Relaxed structures: W2MoO9

Biaxial strain was applied to W2MoO9 in the (0001) plane. Positive strain is tensile. Indices refer to the conventional cell of the ordered crystal (P-3m1). On the cubic axes of the simpler crystal in which Mo and W aren't told apart, (0001) is of the type {111}. The atoms and the rest of the lattice relaxed, so that the only stress is the imposed one.

W2MoO9 (P-3m1), +1% biaxial strain in the (0001) plane, relaxed in PBE (VASP):
{"group": "P-3m1", "cell": {"a": 5.47, "c": 6.556}, "sites": [["Mo", "1a", 0, 0, 0], ["O", "3f", 0, 0.5, 0.5], ["O", "6i", 0.1663, 0.3326, 0.8339], ["W", "2d", "1/3", "2/3", 0.6673]]}

W2MoO9 (P-3m1), +2% biaxial strain in the (0001) plane, relaxed in PBE (VASP):
{"group": "P-3m1", "cell": {"a": 5.524, "c": 6.481}, "sites": [["Mo", "1a", 0, 0, 0], ["O", "3f", 0, 0.5, 0.5], ["O", "6i", 0.1663, 0.3327, 0.8339], ["W", "2d", "1/3", "2/3", 0.6673]]}

W2MoO9 (P-3m1), +3% biaxial strain in the (0001) plane, relaxed in PBE (VASP):
{"group": "P-3m1", "cell": {"a": 5.578, "c": 6.407}, "sites": [["Mo", "1a", 0, 0, 0], ["O", "3f", 0, 0.5, 0.5], ["O", "6i", 0.1664, 0.3328, 0.8339], ["W", "2d", "1/3", "2/3", 0.6673]]}

W2MoO9 (P-3m1), +3% biaxial strain in the (0001) plane, other dimensions held, relaxed in PBE (VASP):
{"group": "P-3m1", "cell": {"a": 5.578, "c": 6.631}, "sites": [["Mo", "1a", 0, 0, 0], ["O", "3f", 0, 0.5, 0.5], ["O", "6i", 0.1665, 0.333, 0.8337], ["W", "2d", "1/3", "2/3", 0.6671]]}
